Relaxed structures: Ti2CN

The amount of O in Ti2CN was varied, by putting it in place of one N atom in cells of 32 and 16 atoms. In each cell the atoms and the lattice relaxed.

O substituting for N in Ti2CN (C2/m), 12.5% O, relaxed in PBEsol:
32
Lattice="-4.078 -1.5061 -5.1257 -4.9844 4.507 0.0034 0.9097 6.0092 -5.124" pbc="T T T"
C -4.532 6.005 -9.597
Ti -5.856 7.472 -8.998
O -2.28 4.504 -8.317
N -7.255 6.018 -8.32
Ti -3.673 2.948 -7.674
Ti -3.66 6.054 -7.661
N -4.96 4.504 -7.054
N -4.973 7.509 -7.059
Ti -6.351 3.008 -6.389
Ti -1.343 4.495 -6.356
Ti -6.354 6.008 -6.412
C -2.712 3.005 -5.773
C -7.698 4.5 -5.762
C -2.709 6.005 -5.777
Ti -4.064 1.497 -5.112
Ti -4.069 4.504 -5.138
Ti -4.073 7.509 -5.105
C -5.451 3.003 -4.477
C -0.455 4.509 -4.481
C -5.441 6.004 -4.476
Ti -6.749 4.548 -3.852
Ti -1.819 3.005 -3.843
Ti -1.809 6.002 -3.838
N -3.183 1.488 -3.197
N -3.178 4.506 -3.194
Ti -4.527 3.013 -2.564
Ti -4.518 6.004 -2.563
N -0.893 3.01 -1.93
N -5.882 4.501 -1.92
Ti -2.268 1.506 -1.296
C -3.616 3.008 -0.637
Ti -5.003 4.511 -0.042

O substituting for N in Ti2CN (C2/m), 25% O, relaxed in PBEsol:
16
Lattice="4.9841 1.5053 -0.0037 0.0012 6.0172 -0.0016 -0.9101 -3.0101 5.1307" pbc="T T T"
Ti 0.011 3.009 0.001
C 3.622 3.007 0.644
C 3.616 6.021 0.648
Ti 2.303 1.535 1.265
Ti 2.29 4.483 1.26
O 0.892 0 1.932
N 0.897 3.008 1.928
Ti 4.503 3.046 2.576
Ti 4.489 5.981 2.574
N 3.182 1.5 3.188
N 3.181 4.515 3.197
Ti 1.801 3.008 3.843
Ti 1.821 -0.002 3.884
C 0.457 -1.504 4.483
C 0.456 1.503 4.482
Ti 4.065 4.512 5.094
